Relaxed structures: SnGe4Se4Te

Biaxial strain was applied to SnGe4Se4Te in the (0001) plane. Positive strain is tensile. Indices refer to the conventional cell of the ordered crystal (R3m). The atoms and the rest of the lattice relaxed, so that the only stress is the imposed one.

SnGe4Se4Te (R3m), relaxed in r2SCAN (our DFT code):
{"group": "R3m", "cell": {"a": 4.029, "c": 54.375}, "sites": [["Ge", "3a", 0, 0, 0.0019], ["Ge", "3a", 0, 0, 0.1918], ["Ge", "3a", 0, 0, 0.3986], ["Ge", "3a", 0, 0, 0.7952], ["Se", "3a", 0, 0, 0.1049], ["Se", "3a", 0, 0, 0.5015], ["Se", "3a", 0, 0, 0.7082], ["Se", "3a", 0, 0, 0.898], ["Sn", "3a", 0, 0, 0.5927], ["Te", "3a", 0, 0, 0.3073]]}

SnGe4Se4Te (R3m), relaxed in LDA (CP2K):
{"group": "R3m", "cell": {"a": 3.988, "c": 50.557}, "sites": [["Ge", "3a", 0, 0, 0.0038], ["Ge", "3a", 0, 0, 0.193], ["Ge", "3a", 0, 0, 0.4], ["Ge", "3a", 0, 0, 0.7965], ["Se", "3a", 0, 0, 0.1034], ["Se", "3a", 0, 0, 0.5], ["Se", "3a", 0, 0, 0.707], ["Se", "3a", 0, 0, 0.8962], ["Sn", "3a", 0, 0, 0.5938], ["Te", "3a", 0, 0, 0.3062]]}

SnGe4Se4Te (R3m), -1.5% biaxial strain in the (0001) plane, relaxed in r2SCAN (our DFT code):
{"group": "R3m", "cell": {"a": 3.968, "c": 56.115}, "sites": [["Ge", "3a", 0, 0, 0.2049], ["Ge", "3a", 0, 0, 0.6012], ["Ge", "3a", 0, 0, 0.8088], ["Ge", "3a", 0, 0, 0.9981], ["Se", "3a", 0, 0, 0.1023], ["Se", "3a", 0, 0, 0.2911], ["Se", "3a", 0, 0, 0.4986], ["Se", "3a", 0, 0, 0.8948], ["Sn", "3a", 0, 0, 0.4082], ["Te", "3a", 0, 0, 0.692]]}

SnGe4Se4Te (R3m), -1.5% biaxial strain in the (0001) plane, relaxed in PBEsol (our DFT code) (doubtful: it relaxed to a cell whose proportions differ from the given one's by over 8%):
{"group": "R3m", "cell": {"a": 3.958, "c": 51.466}, "sites": [["Ge", "3a", 0, 0, 0.2033], ["Ge", "3a", 0, 0, 0.5997], ["Ge", "3a", 0, 0, 0.8069], ["Ge", "3a", 0, 0, 0.996], ["Se", "3a", 0, 0, 0.1043], ["Se", "3a", 0, 0, 0.2931], ["Se", "3a", 0, 0, 0.5003], ["Se", "3a", 0, 0, 0.8967], ["Sn", "3a", 0, 0, 0.406], ["Te", "3a", 0, 0, 0.6937]]}

SnGe4Se4Te (R3m), -1.5% biaxial strain in the (0001) plane, relaxed in HSE06 (our DFT code):
{"group": "R3m", "cell": {"a": 3.97, "c": 54.647}, "sites": [["Ge", "3a", 0, 0, 0.0023], ["Ge", "3a", 0, 0, 0.1919], ["Ge", "3a", 0, 0, 0.3989], ["Ge", "3a", 0, 0, 0.7954], ["Se", "3a", 0, 0, 0.1047], ["Se", "3a", 0, 0, 0.5012], ["Se", "3a", 0, 0, 0.7081], ["Se", "3a", 0, 0, 0.8975], ["Sn", "3a", 0, 0, 0.5926], ["Te", "3a", 0, 0, 0.3074]]}

SnGe4Se4Te (R3m), -1.5% biaxial strain in the (0001) plane, relaxed in LDA (CP2K) (doubtful: it relaxed to a cell whose proportions differ from the given one's by over 8%):
{"group": "R3m", "cell": {"a": 3.928, "c": 51.427}, "sites": [["Ge", "3a", 0, 0, 0.0038], ["Ge", "3a", 0, 0, 0.1928], ["Ge", "3a", 0, 0, 0.4], ["Ge", "3a", 0, 0, 0.7965], ["Se", "3a", 0, 0, 0.1036], ["Se", "3a", 0, 0, 0.5], ["Se", "3a", 0, 0, 0.7072], ["Se", "3a", 0, 0, 0.896], ["Sn", "3a", 0, 0, 0.5936], ["Te", "3a", 0, 0, 0.3065]]}

SnGe4Se4Te (R3m), -0.75% biaxial strain in the (0001) plane, relaxed in r2SCAN (our DFT code):
{"group": "R3m", "cell": {"a": 3.999, "c": 55.123}, "sites": [["Ge", "3a", 0, 0, 0.2048], ["Ge", "3a", 0, 0, 0.6014], ["Ge", "3a", 0, 0, 0.8084], ["Ge", "3a", 0, 0, 0.9981], ["Se", "3a", 0, 0, 0.1021], ["Se", "3a", 0, 0, 0.2915], ["Se", "3a", 0, 0, 0.4985], ["Se", "3a", 0, 0, 0.895], ["Sn", "3a", 0, 0, 0.4076], ["Te", "3a", 0, 0, 0.6924]]}

SnGe4Se4Te (R3m), -0.75% biaxial strain in the (0001) plane, relaxed in PBEsol (our DFT code):
{"group": "R3m", "cell": {"a": 3.988, "c": 51.049}, "sites": [["Ge", "3a", 0, 0, 0.004], ["Ge", "3a", 0, 0, 0.1931], ["Ge", "3a", 0, 0, 0.4003], ["Ge", "3a", 0, 0, 0.7968], ["Se", "3a", 0, 0, 0.1032], ["Se", "3a", 0, 0, 0.4997], ["Se", "3a", 0, 0, 0.7068], ["Se", "3a", 0, 0, 0.8958], ["Sn", "3a", 0, 0, 0.5941], ["Te", "3a", 0, 0, 0.3062]]}

SnGe4Se4Te (R3m), -0.75% biaxial strain in the (0001) plane, relaxed in HSE06 (our DFT code):
{"group": "R3m", "cell": {"a": 4.0, "c": 53.98}, "sites": [["Ge", "3a", 0, 0, 0.0023], ["Ge", "3a", 0, 0, 0.1921], ["Ge", "3a", 0, 0, 0.3989], ["Ge", "3a", 0, 0, 0.7955], ["Se", "3a", 0, 0, 0.1045], ["Se", "3a", 0, 0, 0.5012], ["Se", "3a", 0, 0, 0.7079], ["Se", "3a", 0, 0, 0.8976], ["Sn", "3a", 0, 0, 0.5929], ["Te", "3a", 0, 0, 0.3072]]}

SnGe4Se4Te (R3m), -0.75% biaxial strain in the (0001) plane, relaxed in LDA (CP2K):
{"group": "R3m", "cell": {"a": 3.958, "c": 50.971}, "sites": [["Ge", "3a", 0, 0, 0.0038], ["Ge", "3a", 0, 0, 0.1929], ["Ge", "3a", 0, 0, 0.4], ["Ge", "3a", 0, 0, 0.7965], ["Se", "3a", 0, 0, 0.1035], ["Se", "3a", 0, 0, 0.5], ["Se", "3a", 0, 0, 0.7071], ["Se", "3a", 0, 0, 0.8961], ["Sn", "3a", 0, 0, 0.5937], ["Te", "3a", 0, 0, 0.3064]]}

SnGe4Se4Te (R3m), +0.75% biaxial strain in the (0001) plane, relaxed in r2SCAN (our DFT code):
{"group": "R3m", "cell": {"a": 4.059, "c": 53.708}, "sites": [["Ge", "3a", 0, 0, 0.0019], ["Ge", "3a", 0, 0, 0.1919], ["Ge", "3a", 0, 0, 0.3985], ["Ge", "3a", 0, 0, 0.7953], ["Se", "3a", 0, 0, 0.1048], ["Se", "3a", 0, 0, 0.5015], ["Se", "3a", 0, 0, 0.708], ["Se", "3a", 0, 0, 0.8981], ["Sn", "3a", 0, 0, 0.5929], ["Te", "3a", 0, 0, 0.3071]]}

SnGe4Se4Te (R3m), +0.75% biaxial strain in the (0001) plane, relaxed in PBEsol (our DFT code):
{"group": "R3m", "cell": {"a": 4.049, "c": 50.24}, "sites": [["Ge", "3a", 0, 0, 0.0041], ["Ge", "3a", 0, 0, 0.1932], ["Ge", "3a", 0, 0, 0.4003], ["Ge", "3a", 0, 0, 0.7968], ["Se", "3a", 0, 0, 0.1031], ["Se", "3a", 0, 0, 0.4997], ["Se", "3a", 0, 0, 0.7066], ["Se", "3a", 0, 0, 0.8958], ["Sn", "3a", 0, 0, 0.5943], ["Te", "3a", 0, 0, 0.306]]}

SnGe4Se4Te (R3m), +0.75% biaxial strain in the (0001) plane, relaxed in HSE06 (our DFT code):
{"group": "R3m", "cell": {"a": 4.061, "c": 52.868}, "sites": [["Ge", "3a", 0, 0, 0.0023], ["Ge", "3a", 0, 0, 0.1923], ["Ge", "3a", 0, 0, 0.3988], ["Ge", "3a", 0, 0, 0.7956], ["Se", "3a", 0, 0, 0.1044], ["Se", "3a", 0, 0, 0.5012], ["Se", "3a", 0, 0, 0.7076], ["Se", "3a", 0, 0, 0.8977], ["Sn", "3a", 0, 0, 0.5932], ["Te", "3a", 0, 0, 0.3068]]}

SnGe4Se4Te (R3m), +0.75% biaxial strain in the (0001) plane, relaxed in LDA (CP2K):
{"group": "R3m", "cell": {"a": 4.018, "c": 50.175}, "sites": [["Ge", "3a", 0, 0, 0.2034], ["Ge", "3a", 0, 0, 0.6], ["Ge", "3a", 0, 0, 0.807], ["Ge", "3a", 0, 0, 0.9962], ["Se", "3a", 0, 0, 0.1038], ["Se", "3a", 0, 0, 0.2931], ["Se", "3a", 0, 0, 0.5], ["Se", "3a", 0, 0, 0.8966], ["Sn", "3a", 0, 0, 0.4061], ["Te", "3a", 0, 0, 0.6939]]}

SnGe4Se4Te (R3m), +1.5% biaxial strain in the (0001) plane, relaxed in r2SCAN (our DFT code):
{"group": "R3m", "cell": {"a": 4.089, "c": 53.134}, "sites": [["Ge", "3a", 0, 0, 0.0019], ["Ge", "3a", 0, 0, 0.192], ["Ge", "3a", 0, 0, 0.3985], ["Ge", "3a", 0, 0, 0.7953], ["Se", "3a", 0, 0, 0.1047], ["Se", "3a", 0, 0, 0.5015], ["Se", "3a", 0, 0, 0.7079], ["Se", "3a", 0, 0, 0.8981], ["Sn", "3a", 0, 0, 0.593], ["Te", "3a", 0, 0, 0.3069]]}

SnGe4Se4Te (R3m), +1.5% biaxial strain in the (0001) plane, relaxed in PBEsol (our DFT code):
{"group": "R3m", "cell": {"a": 4.079, "c": 49.85}, "sites": [["Ge", "3a", 0, 0, 0.0041], ["Ge", "3a", 0, 0, 0.1933], ["Ge", "3a", 0, 0, 0.4003], ["Ge", "3a", 0, 0, 0.7968], ["Se", "3a", 0, 0, 0.1031], ["Se", "3a", 0, 0, 0.4997], ["Se", "3a", 0, 0, 0.7066], ["Se", "3a", 0, 0, 0.8959], ["Sn", "3a", 0, 0, 0.5943], ["Te", "3a", 0, 0, 0.3059]]}

SnGe4Se4Te (R3m), +1.5% biaxial strain in the (0001) plane, relaxed in HSE06 (our DFT code):
{"group": "R3m", "cell": {"a": 4.091, "c": 52.382}, "sites": [["Ge", "3a", 0, 0, 0.0024], ["Ge", "3a", 0, 0, 0.1924], ["Ge", "3a", 0, 0, 0.3988], ["Ge", "3a", 0, 0, 0.7956], ["Se", "3a", 0, 0, 0.1043], ["Se", "3a", 0, 0, 0.5012], ["Se", "3a", 0, 0, 0.7075], ["Se", "3a", 0, 0, 0.8978], ["Sn", "3a", 0, 0, 0.5933], ["Te", "3a", 0, 0, 0.3067]]}

SnGe4Se4Te (R3m), +1.5% biaxial strain in the (0001) plane, relaxed in LDA (CP2K):
{"group": "R3m", "cell": {"a": 4.048, "c": 49.784}, "sites": [["Ge", "3a", 0, 0, 0.2034], ["Ge", "3a", 0, 0, 0.6], ["Ge", "3a", 0, 0, 0.8069], ["Ge", "3a", 0, 0, 0.9962], ["Se", "3a", 0, 0, 0.1037], ["Se", "3a", 0, 0, 0.2932], ["Se", "3a", 0, 0, 0.5], ["Se", "3a", 0, 0, 0.8966], ["Sn", "3a", 0, 0, 0.406], ["Te", "3a", 0, 0, 0.694]]}

SnGe4Se4Te (R3m), +1.5% biaxial strain in the (0001) plane, other dimensions held, relaxed in r2SCAN (our DFT code):
{"group": "R3m", "cell": {"a": 4.089, "c": 54.368}, "sites": [["Ge", "3a", 0, 0, 0.0016], ["Ge", "3a", 0, 0, 0.1917], ["Ge", "3a", 0, 0, 0.3982], ["Ge", "3a", 0, 0, 0.795], ["Se", "3a", 0, 0, 0.105], ["Se", "3a", 0, 0, 0.5018], ["Se", "3a", 0, 0, 0.7083], ["Se", "3a", 0, 0, 0.8984], ["Sn", "3a", 0, 0, 0.5926], ["Te", "3a", 0, 0, 0.3074]]}

SnGe4Se4Te (R3m), +1.5% biaxial strain in the (0001) plane, other dimensions held, relaxed in PBEsol (our DFT code):
{"group": "R3m", "cell": {"a": 4.079, "c": 50.639}, "sites": [["Ge", "3a", 0, 0, 0.0037], ["Ge", "3a", 0, 0, 0.193], ["Ge", "3a", 0, 0, 0.3999], ["Ge", "3a", 0, 0, 0.7965], ["Se", "3a", 0, 0, 0.1034], ["Se", "3a", 0, 0, 0.5001], ["Se", "3a", 0, 0, 0.7068], ["Se", "3a", 0, 0, 0.8963], ["Sn", "3a", 0, 0, 0.594], ["Te", "3a", 0, 0, 0.3062]]}

SnGe4Se4Te (R3m), +1.5% biaxial strain in the (0001) plane, other dimensions held, relaxed in HSE06 (our DFT code):
{"group": "R3m", "cell": {"a": 4.091, "c": 53.396}, "sites": [["Ge", "3a", 0, 0, 0.002], ["Ge", "3a", 0, 0, 0.1921], ["Ge", "3a", 0, 0, 0.3985], ["Ge", "3a", 0, 0, 0.7953], ["Se", "3a", 0, 0, 0.1046], ["Se", "3a", 0, 0, 0.5015], ["Se", "3a", 0, 0, 0.7078], ["Se", "3a", 0, 0, 0.8981], ["Sn", "3a", 0, 0, 0.593], ["Te", "3a", 0, 0, 0.3071]]}

SnGe4Se4Te (R3m), +1.5% biaxial strain in the (0001) plane, other dimensions held, relaxed in LDA (CP2K):
{"group": "R3m", "cell": {"a": 4.048, "c": 50.583}, "sites": [["Ge", "3a", 0, 0, 0.2037], ["Ge", "3a", 0, 0, 0.6003], ["Ge", "3a", 0, 0, 0.8072], ["Ge", "3a", 0, 0, 0.9965], ["Se", "3a", 0, 0, 0.1034], ["Se", "3a", 0, 0, 0.2929], ["Se", "3a", 0, 0, 0.4997], ["Se", "3a", 0, 0, 0.8964], ["Sn", "3a", 0, 0, 0.4063], ["Te", "3a", 0, 0, 0.6937]]}
